Relaxed structures: KF5

In KF5, every K atom was replaced by Li, Na or Rb. Each began in the structure of KF5, and the atoms and the lattice relaxed within its symmetry.

KF5 (I41/amd), unstable to distortion according to a learned potential, relaxed in PBEsol (VASP):
{"group": "I4_1/amd", "origin": 2, "cell": {"a": 5.525, "c": 12.141}, "sites": [["F", "4a", 0, 0.25, 0.875], ["F", "16h", 0, 0.1036, 0.1557], ["K", "4b", 0, 0.25, 0.375]]}

KF5 (I41/amd), unstable to distortion according to a learned potential, relaxed in optB88-vdW (SIESTA):
{"group": "I4_1/amd", "origin": 2, "cell": {"a": 5.622, "c": 11.205}, "sites": [["F", "4a", 0, 0.25, 0.875], ["F", "16h", 0, 0.1031, 0.1427], ["K", "4b", 0, 0.25, 0.375]]}

LiF5 (I41/amd), unstable to distortion according to a learned potential, relaxed in PBEsol (VASP):
{"group": "I4_1/amd", "origin": 2, "cell": {"a": 5.473, "c": 9.212}, "sites": [["F", "4a", 0, 0.25, 0.875], ["F", "16h", 0, 0.1009, 0.1785], ["Li", "4b", 0, 0.25, 0.375]]}

LiF5 (I41/amd), unstable to distortion according to a learned potential, relaxed in optB88-vdW (SIESTA):
{"group": "I4_1/amd", "origin": 2, "cell": {"a": 5.541, "c": 9.168}, "sites": [["F", "4b", 0, 0.25, 0.375], ["F", "16h", 0, 0.0997, 0.6762], ["Li", "4a", 0, 0.25, 0.875]]}

NaF5 (I41/amd), unstable to distortion according to a learned potential, relaxed in PBEsol (VASP):
{"group": "I4_1/amd", "origin": 2, "cell": {"a": 5.474, "c": 10.597}, "sites": [["F", "4a", 0, 0.25, 0.875], ["F", "16h", 0, 0.1016, 0.1637], ["Na", "4b", 0, 0.25, 0.375]]}

NaF5 (I41/amd), unstable to distortion according to a learned potential, relaxed in optB88-vdW (SIESTA):
{"group": "I4_1/amd", "origin": 2, "cell": {"a": 5.555, "c": 10.269}, "sites": [["F", "4a", 0, 0.25, 0.875], ["F", "16h", 0, 0.1007, 0.1594], ["Na", "4b", 0, 0.25, 0.375]]}

RbF5 (I41/amd), unstable to distortion according to a learned potential, relaxed in PBEsol (VASP):
{"group": "I4_1/amd", "origin": 2, "cell": {"a": 5.58, "c": 12.871}, "sites": [["F", "4a", 0, 0.25, 0.875], ["F", "16h", 0, 0.1051, 0.1532], ["Rb", "4b", 0, 0.25, 0.375]]}

RbF5 (I41/amd), unstable to distortion according to a learned potential, relaxed in optB88-vdW (SIESTA):
{"group": "I4_1/amd", "origin": 2, "cell": {"a": 5.693, "c": 11.556}, "sites": [["F", "4a", 0, 0.25, 0.875], ["F", "16h", 0, 0.1049, 0.1337], ["Rb", "4b", 0, 0.25, 0.375]]}

RbF5 (I41/amd), held on the lattice of KF5, relaxed in r2SCAN (VASP):
{"group": "I4_1/amd", "origin": 2, "cell": {"a": 5.576, "c": 11.525}, "sites": [["F", "4a", 0, 0.25, 0.875], ["F", "16h", 0, 0.1063, 0.1344], ["Rb", "4b", 0, 0.25, 0.375]]}

RbF5 (I41/amd), held on the lattice of KF5, relaxed in PBEsol (VASP):
{"group": "I4_1/amd", "origin": 2, "cell": {"a": 5.525, "c": 12.14}, "sites": [["F", "4a", 0, 0.25, 0.875], ["F", "16h", 0, 0.1037, 0.1474], ["Rb", "4b", 0, 0.25, 0.375]]}

RbF5 (I41/amd), held on the lattice of KF5, relaxed in optB88-vdW (SIESTA):
{"group": "I4_1/amd", "origin": 2, "cell": {"a": 5.623, "c": 11.2}, "sites": [["F", "4b", 0, 0.25, 0.375], ["F", "16h", 0, 0.1032, 0.6302], ["Rb", "4a", 0, 0.25, 0.875]]}
